Crystal record: Ga5Al2As4P3 (R3m)

This crystal was built from Ga5Al2As4Sb3 (R3m; itself made from GaAs by substitution) by replacing Sb by P.

Method
The geometry is from r2SCAN (VASP, 450 eV cutoff) under symmetry constraints. Single-point runs followed with the hybrid HSE06 (VASP). Values from PBEsol (VASP) and the machine-learned potential PET-OMAD-S follow a separate relaxation.

Computing times, on virtual CPUs of a shared Intel Xeon server
Method | k-points | One run
r2SCAN (VASP) | 7×7×7 | 3.7 min on 6 CPUs
PBEsol (VASP) | 7×7×7 | 2.4 min on 4 CPUs
OFR2 (VASP) | 7×7×7 | 5 min on 2 CPUs
HSE06 (VASP) | 4×4×4 | 23 min on 16 CPUs
PET-OMAD-S | n/a | under 1 s on 1 CPU
One run is the wall time to compute the 14-atom cell from scratch, at fixed geometry with those k-points, plus any analysis of its bands, orbitals and charges, which differs between methods.

The formation energy's elemental references include orthorhombic P.

Properties
Band gap (eV): r2SCAN gives 1.50, HSE06 gives 1.98, PBEsol gives 1.01
Formation energy (eV/atom): r2SCAN gives −0.531, PBEsol gives −0.383, PET-OMAD-S gives −0.382
Volume per atom (Å³): r2SCAN gives 21.70, PBEsol gives 21.63, PET-OMAD-S gives 21.63
Bulk modulus (GPa): PET-OMAD-S gives 71
Harmonic-mean electron mass (m_e): r2SCAN gives 0.185, PBEsol gives 0.090
Harmonic-mean hole mass (m_e): r2SCAN gives 0.21, PBEsol gives 0.17

In r2SCAN the gap is direct; the valence edge is mainly As p.

Stability
At 0 K, PET-OMAD-S finds no imaginary vibration in a supercell of 56 atoms.

Structure
data_Ga5Al2As4P3
_symmetry_space_group_name_H-M 'R3m'
_symmetry_Int_Tables_number 160
_cell_length_a 3.945
_cell_length_b 3.945
_cell_length_c 67.62
_cell_angle_alpha 90
_cell_angle_beta 90
_cell_angle_gamma 120
loop_
_atom_site_label
_atom_site_fract_x
_atom_site_fract_y
_atom_site_fract_z
Al1 0 0 0.8563
Al2 0 0 0.2872
Ga1 0 0 0.0001
Ga2 0 0 0.7128
Ga3 0 0 0.4281
Ga4 0 0 0.1436
Ga5 0 0 0.5719
As1 0 0 0.749
As2 0 0 0.4643
As3 0 0 0.8926
As4 0 0 0.6081
P1 0 0 0.0351
P2 0 0 0.1786
P3 0 0 0.3222